Relaxed structures: Ta3Nb3Si2

In Ta3Nb3Si2, every Ta atom was replaced by V, Cr or Hf. Each began in the structure of Ta3Nb3Si2, and the atoms and the lattice relaxed within its symmetry.

V3Nb3Si2 (R32), relaxed in PBEsol (GPAW):
{"group": "R32", "cell": {"a": 6.891, "c": 8.453}, "sites": [["Nb", "9d", 0, 0.2509, 0], ["Si", "6c", 0, 0, 0.2536], ["V", "9e", 0, 0.7511, 0.5]]}

V3Nb3Si2 (R32), held on the lattice of Ta3Nb3Si2, relaxed in PBEsol (GPAW):
{"group": "R32", "cell": {"a": 7.166, "c": 8.775}, "sites": [["Nb", "9d", 0, 0.2519, 0], ["Si", "6c", 0, 0, 0.2517], ["V", "9e", 0, 0.7458, 0.5]]}
